Relaxed structures: PuTe

In PuTe, one Pu atom in 16 was replaced by Y or Lu. All runs used one cell of 32 atoms, in which the atoms and the lattice relaxed.

PuTe (Fm-3m), spin-polarized, relaxed in PBEsol:
{"group": "Fm-3m", "cell": {"a": 6.172}, "sites": [["Pu", "4a", 0, 0, 0], ["Te", "4b", 0, 0, 0.5]]}

PuTe (Fm-3m), spin-polarized, relaxed in r2SCAN:
{"group": "Fm-3m", "cell": {"a": 6.367}, "sites": [["Pu", "4a", 0, 0, 0], ["Te", "4b", 0, 0, 0.5]]}

Y substituting for Pu in PuTe (Fm-3m), 1 in 16, spin-polarized, relaxed in PBEsol:
{"group": "Im-3m", "cell": {"a": 12.335}, "sites": [["Pu", "6b", 0, 0, 0.5], ["Pu", "24h", 0, 0.2499, 0.2499], ["Te", "8c", 0.25, 0.25, 0.25], ["Te", "12d", 0, 0.25, 0.5], ["Te", "12e", 0, 0, 0.249], ["Y", "2a", 0, 0, 0]]}

Y substituting for Pu in PuTe (Fm-3m), 1 in 16, spin-polarized, relaxed in r2SCAN:
{"group": "Im-3m", "cell": {"a": 12.699}, "sites": [["Pu", "6b", 0, 0, 0.5], ["Pu", "24h", 0, 0.2504, 0.2504], ["Te", "8c", 0.25, 0.25, 0.25], ["Te", "12d", 0, 0.25, 0.5], ["Te", "12e", 0, 0, 0.2467], ["Y", "2a", 0, 0, 0]]}

Lu substituting for Pu in PuTe (Fm-3m), 1 in 16, spin-polarized, relaxed in PBEsol:
{"group": "Im-3m", "cell": {"a": 12.32}, "sites": [["Lu", "2a", 0, 0, 0], ["Pu", "6b", 0, 0, 0.5], ["Pu", "24h", 0, 0.25, 0.25], ["Te", "8c", 0.25, 0.25, 0.25], ["Te", "12d", 0, 0.25, 0.5], ["Te", "12e", 0, 0, 0.2462]]}

Lu substituting for Pu in PuTe (Fm-3m), 1 in 16, spin-polarized, relaxed in r2SCAN:
{"group": "Im-3m", "cell": {"a": 12.686}, "sites": [["Lu", "2a", 0, 0, 0], ["Pu", "6b", 0, 0, 0.5], ["Pu", "24h", 0, 0.2506, 0.2506], ["Te", "8c", 0.25, 0.25, 0.25], ["Te", "12d", 0, 0.25, 0.5], ["Te", "12e", 0, 0, 0.2434]]}
